Relaxed structures: Au2GaSn2

A uniaxial stress strained Au2GaSn2 along [010]. Positive strain is tensile. Indices refer to the conventional cell of the ordered crystal (Cmc21). The atoms and the rest of the lattice relaxed, so that the only stress is the imposed one.

Au2GaSn2 (Cmc21), relaxed in r2SCAN+SOC:
{"group": "Cmc2_1", "cell": {"a": 4.275, "b": 12.943, "c": 8.638}, "sites": [["Au", "4a", 0, 0.0511, 0.0038], ["Au", "4a", 0, 0.2573, 0.9024], ["Ga", "4a", 0, 0.3588, 0.3883], ["Sn", "4a", 0, 0.1212, 0.3063], ["Sn", "4a", 0, 0.4309, 0.0878]]}

Au2GaSn2 (Cmc21), relaxed in HSE06:
{"group": "Cmc2_1", "cell": {"a": 4.31, "b": 13.104, "c": 8.576}, "sites": [["Au", "4a", 0, 0.054, 0.0029], ["Au", "4a", 0, 0.2582, 0.9047], ["Ga", "4a", 0, 0.3581, 0.3856], ["Sn", "4a", 0, 0.1199, 0.3104], ["Sn", "4a", 0, 0.435, 0.0849]]}

Au2GaSn2 (Cmc21), relaxed in HSE12s:
{"group": "Cmc2_1", "cell": {"a": 4.315, "b": 13.116, "c": 8.555}, "sites": [["Au", "4a", 0, 0.0543, 0.0037], ["Au", "4a", 0, 0.258, 0.9047], ["Ga", "4a", 0, 0.3581, 0.3845], ["Sn", "4a", 0, 0.1202, 0.3118], ["Sn", "4a", 0, 0.4354, 0.0839]]}

Au2GaSn2 (Cmc21), -2.4% uniaxial strain along [010], relaxed in r2SCAN:
{"group": "Cmc2_1", "cell": {"a": 4.324, "b": 12.709, "c": 8.72}, "sites": [["Au", "4a", 0, 0.0508, 0.0056], ["Au", "4a", 0, 0.2584, 0.8991], ["Ga", "4a", 0, 0.3594, 0.3887], ["Sn", "4a", 0, 0.1208, 0.3061], ["Sn", "4a", 0, 0.4315, 0.0892]]}

Au2GaSn2 (Cmc21), -2.4% uniaxial strain along [010], relaxed in PBEsol:
{"group": "Cmc2_1", "cell": {"a": 4.292, "b": 12.626, "c": 8.696}, "sites": [["Au", "4a", 0, 0.0503, 0.004], ["Au", "4a", 0, 0.2585, 0.8983], ["Ga", "4a", 0, 0.3592, 0.3918], ["Sn", "4a", 0, 0.1202, 0.3029], ["Sn", "4a", 0, 0.4301, 0.0916]]}

Au2GaSn2 (Cmc21), -2.4% uniaxial strain along [010], relaxed in HSE06:
{"group": "Cmc2_1", "cell": {"a": 4.344, "b": 12.793, "c": 8.67}, "sites": [["Au", "4a", 0, 0.0538, 0.0052], ["Au", "4a", 0, 0.2596, 0.9003], ["Ga", "4a", 0, 0.3585, 0.3867], ["Sn", "4a", 0, 0.1189, 0.3093], ["Sn", "4a", 0, 0.4351, 0.087]]}

Au2GaSn2 (Cmc21), -2.4% uniaxial strain along [010], relaxed in HSE12s:
{"group": "Cmc2_1", "cell": {"a": 4.353, "b": 12.806, "c": 8.644}, "sites": [["Au", "4a", 0, 0.0543, 0.0058], ["Au", "4a", 0, 0.2595, 0.9005], ["Ga", "4a", 0, 0.3586, 0.3856], ["Sn", "4a", 0, 0.1192, 0.3109], ["Sn", "4a", 0, 0.4358, 0.0859]]}

Au2GaSn2 (Cmc21), -1.2% uniaxial strain along [010], relaxed in r2SCAN:
{"group": "Cmc2_1", "cell": {"a": 4.307, "b": 12.865, "c": 8.671}, "sites": [["Au", "4a", 0, 0.051, 0.0044], ["Au", "4a", 0, 0.2578, 0.9014], ["Ga", "4a", 0, 0.3592, 0.3881], ["Sn", "4a", 0, 0.1212, 0.3066], ["Sn", "4a", 0, 0.4316, 0.0881]]}

Au2GaSn2 (Cmc21), -1.2% uniaxial strain along [010], relaxed in PBEsol:
{"group": "Cmc2_1", "cell": {"a": 4.28, "b": 12.781, "c": 8.635}, "sites": [["Au", "4a", 0, 0.0507, 0.0025], ["Au", "4a", 0, 0.2581, 0.901], ["Ga", "4a", 0, 0.3587, 0.3911], ["Sn", "4a", 0, 0.1208, 0.3035], ["Sn", "4a", 0, 0.4309, 0.0905]]}

Au2GaSn2 (Cmc21), -1.2% uniaxial strain along [010], relaxed in HSE06:
{"group": "Cmc2_1", "cell": {"a": 4.324, "b": 12.95, "c": 8.627}, "sites": [["Au", "4a", 0, 0.0538, 0.0041], ["Au", "4a", 0, 0.2588, 0.9026], ["Ga", "4a", 0, 0.3584, 0.3861], ["Sn", "4a", 0, 0.1193, 0.3098], ["Sn", "4a", 0, 0.4349, 0.086]]}

Au2GaSn2 (Cmc21), -1.2% uniaxial strain along [010], relaxed in HSE12s:
{"group": "Cmc2_1", "cell": {"a": 4.332, "b": 12.963, "c": 8.603}, "sites": [["Au", "4a", 0, 0.0542, 0.0048], ["Au", "4a", 0, 0.2587, 0.9027], ["Ga", "4a", 0, 0.3584, 0.3849], ["Sn", "4a", 0, 0.1197, 0.3114], ["Sn", "4a", 0, 0.4355, 0.0848]]}

Au2GaSn2 (Cmc21), +1.2% uniaxial strain along [010], relaxed in r2SCAN:
{"group": "Cmc2_1", "cell": {"a": 4.281, "b": 13.177, "c": 8.562}, "sites": [["Au", "4a", 0, 0.0514, 0.002], ["Au", "4a", 0, 0.2566, 0.9054], ["Ga", "4a", 0, 0.3585, 0.3872], ["Sn", "4a", 0, 0.1225, 0.3079], ["Sn", "4a", 0, 0.4319, 0.086]]}

Au2GaSn2 (Cmc21), +1.2% uniaxial strain along [010], relaxed in PBEsol:
{"group": "Cmc2_1", "cell": {"a": 4.263, "b": 13.091, "c": 8.496}, "sites": [["Au", "4a", 0, 0.051, 0.9988], ["Au", "4a", 0, 0.2571, 0.9062], ["Ga", "4a", 0, 0.3573, 0.3905], ["Sn", "4a", 0, 0.1227, 0.3045], ["Sn", "4a", 0, 0.432, 0.0886]]}

Au2GaSn2 (Cmc21), +1.2% uniaxial strain along [010], relaxed in HSE06:
{"group": "Cmc2_1", "cell": {"a": 4.297, "b": 13.265, "c": 8.522}, "sites": [["Au", "4a", 0, 0.0542, 0.0015], ["Au", "4a", 0, 0.2577, 0.9071], ["Ga", "4a", 0, 0.3575, 0.385], ["Sn", "4a", 0, 0.1206, 0.3111], ["Sn", "4a", 0, 0.4353, 0.084]]}

Au2GaSn2 (Cmc21), +1.2% uniaxial strain along [010], relaxed in HSE12s:
{"group": "Cmc2_1", "cell": {"a": 4.301, "b": 13.278, "c": 8.504}, "sites": [["Au", "4a", 0, 0.0546, 0.0023], ["Au", "4a", 0, 0.2576, 0.9072], ["Ga", "4a", 0, 0.3575, 0.3836], ["Sn", "4a", 0, 0.1207, 0.3126], ["Sn", "4a", 0, 0.4357, 0.0829]]}

Au2GaSn2 (Cmc21), +2.4% uniaxial strain along [010], relaxed in r2SCAN:
{"group": "Cmc2_1", "cell": {"a": 4.269, "b": 13.334, "c": 8.507}, "sites": [["Au", "4a", 0, 0.0515, 0.0008], ["Au", "4a", 0, 0.256, 0.9073], ["Ga", "4a", 0, 0.358, 0.3869], ["Sn", "4a", 0, 0.1233, 0.3085], ["Sn", "4a", 0, 0.432, 0.0851]]}

Au2GaSn2 (Cmc21), +2.4% uniaxial strain along [010], relaxed in PBEsol:
{"group": "Cmc2_1", "cell": {"a": 4.262, "b": 13.246, "c": 8.401}, "sites": [["Au", "4a", 0, 0.0508, 0.9961], ["Au", "4a", 0, 0.2564, 0.909], ["Ga", "4a", 0, 0.3563, 0.391], ["Sn", "4a", 0, 0.1245, 0.3047], ["Sn", "4a", 0, 0.4326, 0.0878]]}

Au2GaSn2 (Cmc21), +2.4% uniaxial strain along [010], relaxed in r2SCAN+SOC:
{"group": "Cmc2_1", "cell": {"a": 4.247, "b": 13.252, "c": 8.541}, "sites": [["Au", "4a", 0, 0.0515, 0.0017], ["Au", "4a", 0, 0.2564, 0.9061], ["Ga", "4a", 0, 0.3578, 0.3873], ["Sn", "4a", 0, 0.1223, 0.3075], ["Sn", "4a", 0, 0.4313, 0.086]]}

Au2GaSn2 (Cmc21), +2.4% uniaxial strain along [010], relaxed in HSE06:
{"group": "Cmc2_1", "cell": {"a": 4.285, "b": 13.422, "c": 8.472}, "sites": [["Au", "4a", 0, 0.0541, 0.0002], ["Au", "4a", 0, 0.2571, 0.909], ["Ga", "4a", 0, 0.357, 0.3848], ["Sn", "4a", 0, 0.1214, 0.3115], ["Sn", "4a", 0, 0.4353, 0.0832]]}

Au2GaSn2 (Cmc21), +2.4% uniaxial strain along [010], relaxed in HSE12s:
{"group": "Cmc2_1", "cell": {"a": 4.288, "b": 13.436, "c": 8.459}, "sites": [["Au", "4a", 0, 0.0547, 0.0011], ["Au", "4a", 0, 0.257, 0.9091], ["Ga", "4a", 0, 0.357, 0.3833], ["Sn", "4a", 0, 0.1214, 0.313], ["Sn", "4a", 0, 0.4357, 0.0821]]}

Au2GaSn2 (Cmc21), +2.4% uniaxial strain along [010], other dimensions held, relaxed in r2SCAN:
{"group": "Cmc2_1", "cell": {"a": 4.293, "b": 13.334, "c": 8.618}, "sites": [["Au", "4a", 0, 0.0517, 0.0016], ["Au", "4a", 0, 0.2563, 0.9069], ["Ga", "4a", 0, 0.3585, 0.3866], ["Sn", "4a", 0, 0.1224, 0.3087], ["Sn", "4a", 0, 0.4321, 0.0846]]}

Au2GaSn2 (Cmc21), +2.4% uniaxial strain along [010], other dimensions held, relaxed in PBEsol:
{"group": "Cmc2_1", "cell": {"a": 4.27, "b": 13.246, "c": 8.571}, "sites": [["Au", "4a", 0, 0.0519, 0.9989], ["Au", "4a", 0, 0.2573, 0.9078], ["Ga", "4a", 0, 0.3571, 0.3891], ["Sn", "4a", 0, 0.1219, 0.3055], ["Sn", "4a", 0, 0.4326, 0.0873]]}

Au2GaSn2 (Cmc21), +2.4% uniaxial strain along [010], other dimensions held, relaxed in HSE06:
{"group": "Cmc2_1", "cell": {"a": 4.309, "b": 13.422, "c": 8.573}, "sites": [["Au", "4a", 0, 0.0543, 0.001], ["Au", "4a", 0, 0.2573, 0.9086], ["Ga", "4a", 0, 0.3577, 0.3846], ["Sn", "4a", 0, 0.1206, 0.3118], ["Sn", "4a", 0, 0.4353, 0.0826]]}

Au2GaSn2 (Cmc21), +2.4% uniaxial strain along [010], other dimensions held, relaxed in HSE12s:
{"group": "Cmc2_1", "cell": {"a": 4.315, "b": 13.436, "c": 8.551}, "sites": [["Au", "4a", 0, 0.0548, 0.0018], ["Au", "4a", 0, 0.2571, 0.9087], ["Ga", "4a", 0, 0.3577, 0.3832], ["Sn", "4a", 0, 0.1209, 0.3134], ["Sn", "4a", 0, 0.4357, 0.0815]]}
